Relaxed structures: CaIrPd

In CaIrPd, every Pd atom was replaced by Cu, Ag or Au. Each began in the structure of CaIrPd, and the atoms and the lattice relaxed within its symmetry.

CaIrCu (Imma), relaxed in PBEsol:
{"group": "Imma", "cell": {"a": 5.172, "b": 5.233, "c": 7.406}, "sites": [["Ca", "4e", 0, 0.25, 0.3701], ["Cu", "4d", 0.25, 0.25, 0.75], ["Ir", "4a", 0, 0, 0]]}

CaIrAg (Imma), relaxed in PBEsol:
{"group": "Imma", "cell": {"a": 5.244, "b": 5.463, "c": 7.912}, "sites": [["Ag", "4a", 0, 0, 0], ["Ca", "4e", 0, 0.25, 0.6166], ["Ir", "4c", 0.25, 0.25, 0.25]]}

CaIrCu (Imma), held on the lattice of CaIrPd, relaxed in r2SCAN:
{"group": "Imma", "cell": {"a": 5.126, "b": 5.427, "c": 7.856}, "sites": [["Ca", "4e", 0, 0.25, 0.616], ["Cu", "4a", 0, 0, 0], ["Ir", "4c", 0.25, 0.25, 0.25]]}

CaIrCu (Imma), held on the lattice of CaIrPd, relaxed in PBEsol:
{"group": "Imma", "cell": {"a": 5.122, "b": 5.383, "c": 7.761}, "sites": [["Ca", "4e", 0, 0.25, 0.617], ["Cu", "4a", 0, 0, 0], ["Ir", "4c", 0.25, 0.25, 0.25]]}
